SrLaPd2 (P4/mmm)

This crystal was modelled from BaLaPd2 (P4/mmm) by replacing Ba by Sr.

Our DFT code relaxed the cell in r2SCAN, with our DFT code's soft PAW datasets, plane waves to 500 eV, Gaussian smearing of 0.1 eV. A copy was also relaxed with PBEsol (our DFT code).

Computing times, on virtual CPUs of a shared AMD EPYC server
Method | k-points | One run
r2SCAN (our DFT code) | 9×9×5 | 15 s on 1 CPU
PBEsol (our DFT code) | 9×9×5 | 16 s on 1 CPU
r2SCAN+SOC (our DFT code) | 9×9×5 | 59 s on 1 CPU
HSE06 (our DFT code) | 7×7×4 | 33 s on 2 CPUs
One run is the wall time to compute the 4-atom cell from scratch, at fixed geometry with those k-points, plus any analysis of its bands, orbitals and charges, which differs between methods.

The plasma energy is the unscreened one, from the bands' slopes on the Fermi surface, which was sampled on a fine grid of its own, and not on the k-mesh. It is not the plasmon's energy, which is shifted by transitions between bands. Among metals that have been measured, Drude fits to optical data mostly come within 10% of such values for simple and noble metals. They are up to about 40% lower for transition metals and their compounds, and lower still for strongly correlated ones. The mean over directions is a root mean square. The resistivity is only the part that phonons cause in a perfect, ordered crystal, by the Boltzmann equation with harmonic phonons and no thermal expansion. In tests, half of 74 compounds measured 1.1 to 2 times r2SCAN's value, or 1.2 to 2.1 times PBEsol's, in part from their defects. A quarter measured more, carbides often several times as much, and a few about a third less than was computed. The mean over directions is the inverse of the mean conductivity, and is near a polycrystal's value.

Method | Formation energy (eV/atom) | Volume per atom (Å³) | Resistivity from phonons at 300 K (mean over directions), in μΩ cm | Drude plasma energy (mean over directions), in eV
r2SCAN | −0.718 | 25.40 | 18.4 | 4.33
PBEsol | −0.648 | 24.38 | 18.4 | 4.27

It has no band gap in r2SCAN. It has none in HSE06 either. GAM in the program VASP disagrees on the volume per atom, giving 27.49 Å³.

At 0 K, r2SCAN finds no imaginary vibration in a supercell of 128 atoms.

The crystal is tetragonal (P4/mmm). Its primitive cell in JSON:
{"lattice_angstrom": [[3.7164, 0.0, 0.0], [0.0, 3.7164, 0.0], [0.0, 0.0, 7.3553]], "species": ["Pd", "Pd", "Sr", "La"], "fractional": [[0.5, 0.5, 0.284], [0.5, 0.5, 0.716], [0.0, 0.0, 0.0], [0.0, 0.0, 0.5]]}